Relaxed structures: NaTaN2

In NaTaN2, every Ta atom was replaced by Nb or Sb. Each began in the structure of NaTaN2, and the atoms and the lattice relaxed within its symmetry.

NaTaN2 (R-3m), relaxed in PBEsol (VASP):
{"group": "R-3m", "cell": {"a": 3.111, "c": 16.922}, "sites": [["N", "6c", 0, 0, 0.2688], ["Na", "3b", 0, 0, 0.5], ["Ta", "3a", 0, 0, 0]]}

NaTaN2 (R-3m), relaxed in LDA (GPAW):
{"group": "R-3m", "cell": {"a": 3.085, "c": 16.634}, "sites": [["N", "6c", 0, 0, 0.2684], ["Na", "3b", 0, 0, 0.5], ["Ta", "3a", 0, 0, 0]]}

NaNbN2 (R-3m), unstable to distortion according to a learned potential, relaxed in PBEsol (VASP):
{"group": "R-3m", "cell": {"a": 3.108, "c": 16.885}, "sites": [["N", "6c", 0, 0, 0.2688], ["Na", "3b", 0, 0, 0.5], ["Nb", "3a", 0, 0, 0]]}

NaNbN2 (R-3m), unstable to distortion according to a learned potential, relaxed in LDA (GPAW):
{"group": "R-3m", "cell": {"a": 3.08, "c": 16.601}, "sites": [["N", "6c", 0, 0, 0.2684], ["Na", "3b", 0, 0, 0.5], ["Nb", "3a", 0, 0, 0]]}

NaSbN2 (R-3m), relaxed in PBEsol (VASP):
{"group": "R-3m", "cell": {"a": 3.176, "c": 17.275}, "sites": [["N", "6c", 0, 0, 0.2676], ["Na", "3b", 0, 0, 0.5], ["Sb", "3a", 0, 0, 0]]}

NaSbN2 (R-3m), relaxed in LDA (GPAW):
{"group": "R-3m", "cell": {"a": 3.14, "c": 16.95}, "sites": [["N", "6c", 0, 0, 0.2675], ["Na", "3b", 0, 0, 0.5], ["Sb", "3a", 0, 0, 0]]}
